Relaxed structures: YbNiAl

Films of YbNiAl with (10-10) faces were cut to different thicknesses. Each has the bulk's composition, and bare surfaces. The in-plane lattice was held at the bulk's, and all atoms relaxed.

YbNiAl (P-62m), relaxed in r2SCAN:
{"group": "P-62m", "cell": {"a": 6.796, "c": 3.94}, "sites": [["Al", "3g", 0, 0.236, 0.5], ["Ni", "1a", 0, 0, 0], ["Ni", "2d", "1/3", "2/3", 0.5], ["Yb", "3f", 0, 0.5825, 0]]}

YbNiAl (P-62m), relaxed in PBEsol:
{"group": "P-62m", "cell": {"a": 6.748, "c": 3.912}, "sites": [["Al", "3g", 0, 0.2384, 0.5], ["Ni", "1a", 0, 0, 0], ["Ni", "2d", "1/3", "2/3", 0.5], ["Yb", "3f", 0, 0.583, 0]]}

The (10-10) surface of YbNiAl (P-62m), 5.7 Å film, relaxed in r2SCAN:
9
Lattice="6.7943 0 0 0 3.9417 0 0 0 17.7715" pbc="T T F"
Yb 1.937 0 6.455
Ni 0.006 1.971 7.171
Al 4.266 1.971 7.519
Ni 3.346 0 8.886
Yb 6.227 0 8.886
Al 1.79 1.971 8.886
Al 4.266 1.971 10.252
Ni 0.006 1.971 10.6
Yb 1.937 0 11.317

The (10-10) surface of YbNiAl (P-62m), 5.7 Å film, relaxed in PBEsol:
9
Lattice="6.748 0 0 0 3.9122 0 0 0 17.7715" pbc="T T F"
Yb 1.91 0 6.47
Ni 0.008 1.956 7.17
Al 4.253 1.956 7.506
Ni 3.321 0 8.886
Yb 6.188 0 8.886
Al 1.769 1.956 8.886
Al 4.253 1.956 10.266
Ni 0.008 1.956 10.602
Yb 1.91 0 11.302

The (10-10) surface of YbNiAl (P-62m), 11.4 Å film, relaxed in r2SCAN:
18
Lattice="6.7943 0 0 0 3.9417 0 0 0 23.4838" pbc="T T F"
Yb 1.921 0 6.359
Ni 0.004 1.971 7.081
Al 4.283 1.971 7.469
Ni 3.372 0 8.773
Yb 6.24 0 8.814
Al 1.798 1.971 8.766
Al 4.204 1.971 10.203
Ni 6.775 1.971 10.768
Yb 1.977 0 11.226
Yb 5.374 0 12.257
Ni 3.378 1.971 12.715
Al 0.807 1.971 13.281
Yb 2.843 0 14.67
Ni 6.769 0 14.711
Al 5.196 1.971 14.718
Al 0.886 1.971 16.015
Ni 3.401 1.971 16.403
Yb 5.319 0 17.125

The (10-10) surface of YbNiAl (P-62m), 11.4 Å film, relaxed in PBEsol:
18
Lattice="6.748 0 0 0 3.9122 0 0 0 23.4838" pbc="T T F"
Yb 1.889 0 6.392
Ni 0.007 1.956 7.104
Al 4.267 1.956 7.467
Ni 3.348 0 8.78
Yb 6.197 0 8.838
Al 1.773 1.956 8.797
Al 4.185 1.956 10.221
Ni 6.734 1.956 10.778
Yb 1.968 0 11.228
Yb 5.342 0 12.256
Ni 3.36 1.956 12.706
Al 0.811 1.956 13.263
Yb 2.823 0 14.646
Ni 6.722 0 14.703
Al 5.147 1.956 14.687
Al 0.893 1.956 16.016
Ni 3.381 1.956 16.38
Yb 5.263 0 17.092

The (10-10) surface of YbNiAl (P-62m), 17.1 Å film, relaxed in r2SCAN:
27
Lattice="6.7943 0 0 0 3.9417 0 0 0 29.1961" pbc="T T F"
Yb 1.921 0 6.272
Ni 0 1.971 6.997
Al 4.276 1.971 7.376
Ni 3.365 0 8.689
Yb 6.232 0 8.721
Al 1.795 1.971 8.679
Al 4.195 1.971 10.109
Ni 6.78 1.971 10.656
Yb 1.976 0 11.152
Yb 5.383 0 12.15
Ni 3.4 1.971 12.609
Al 0.813 1.971 13.205
Ni 0.013 0 14.598
Yb 2.845 0 14.598
Al 5.193 1.971 14.598
Al 0.813 1.971 15.991
Ni 3.4 1.971 16.587
Yb 5.383 0 17.046
Yb 1.976 0 18.044
Ni 6.78 1.971 18.54
Al 4.195 1.971 19.087
Ni 3.365 0 20.507
Yb 6.232 0 20.475
Al 1.795 1.971 20.517
Al 4.276 1.971 21.82
Ni 0 1.971 22.199
Yb 1.921 0 22.924

The (10-10) surface of YbNiAl (P-62m), 17.1 Å film, relaxed in PBEsol:
27
Lattice="6.748 0 0 0 3.9122 0 0 0 29.1961" pbc="T T F"
Yb 1.887 0 6.329
Ni 0.002 1.956 7.041
Al 4.261 1.956 7.398
Ni 3.34 0 8.716
Al 1.769 1.956 8.732
Yb 6.189 0 8.768
Al 4.175 1.956 10.149
Ni 6.735 1.956 10.689
Yb 1.968 0 11.175
Yb 5.348 0 12.17
Ni 3.38 1.956 12.626
Al 0.818 1.956 13.201
Ni 0.015 0 14.598
Yb 2.825 0 14.598
Al 5.143 1.956 14.598
Al 0.818 1.956 15.995
Ni 3.38 1.956 16.57
Yb 5.348 0 17.026
Yb 1.968 0 18.021
Ni 6.735 1.956 18.507
Al 4.175 1.956 19.047
Yb 6.189 0 20.428
Ni 3.34 0 20.48
Al 1.769 1.956 20.464
Al 4.261 1.956 21.798
Ni 0.002 1.956 22.155
Yb 1.887 0 22.867

The (10-10) surface of YbNiAl (P-62m), 22.8 Å film, relaxed in r2SCAN:
36
Lattice="6.7943 0 0 0 3.9417 0 0 0 34.9084" pbc="T T F"
Yb 1.921 0 6.183
Ni 0.001 1.971 6.908
Al 4.277 1.971 7.292
Ni 3.366 0 8.604
Yb 6.233 0 8.634
Al 1.795 1.971 8.592
Al 4.195 1.971 10.025
Ni 6.778 1.971 10.573
Yb 1.973 0 11.063
Yb 5.379 0 12.065
Ni 3.396 1.971 12.53
Al 0.809 1.971 13.118
Ni 0.005 0 14.513
Yb 2.84 0 14.506
Al 5.192 1.971 14.513
Al 0.805 1.971 15.899
Ni 3.403 1.971 16.479
Yb 5.382 0 16.974
Yb 1.985 0 17.935
Ni 0.006 1.971 18.429
Al 4.202 1.971 19.01
Ni 3.402 0 20.395
Yb 6.237 0 20.402
Al 1.795 1.971 20.395
Al 4.207 1.971 21.791
Ni 6.794 1.971 22.378
Yb 1.982 0 22.843
Yb 5.37 0 23.845
Ni 3.381 1.971 24.335
Al 0.798 1.971 24.883
Yb 2.836 0 26.275
Ni 6.763 0 26.305
Al 5.192 1.971 26.317
Al 0.88 1.971 27.616
Ni 3.399 1.971 28
Yb 5.318 0 28.725

The (10-10) surface of YbNiAl (P-62m), 22.8 Å film, relaxed in PBEsol:
36
Lattice="6.748 0 0 0 3.9122 0 0 0 34.9084" pbc="T T F"
Yb 1.886 0 6.258
Ni 0.002 1.956 6.972
Al 4.26 1.956 7.332
Ni 3.339 0 8.648
Yb 6.189 0 8.699
Al 1.768 1.956 8.664
Al 4.174 1.956 10.084
Ni 6.733 1.956 10.622
Yb 1.965 0 11.105
Yb 5.345 0 12.104
Ni 3.377 1.956 12.564
Al 0.814 1.956 13.133
Ni 0.007 0 14.531
Yb 2.82 0 14.526
Al 5.142 1.956 14.533
Al 0.809 1.956 15.923
Ni 3.38 1.956 16.485
Yb 5.348 0 16.974
Yb 1.974 0 17.934
Ni 0.006 1.956 18.424
Al 4.183 1.956 18.985
Ni 3.381 0 20.377
Yb 6.194 0 20.382
Al 1.768 1.956 20.376
Al 4.188 1.956 21.776
Ni 0.003 1.956 22.344
Yb 1.971 0 22.804
Yb 5.339 0 23.803
Ni 3.359 1.956 24.286
Al 0.8 1.956 24.825
Yb 2.815 0 26.209
Al 5.142 1.956 26.244
Ni 6.713 0 26.26
Al 0.886 1.956 27.577
Ni 3.376 1.956 27.936
Yb 5.26 0 28.65
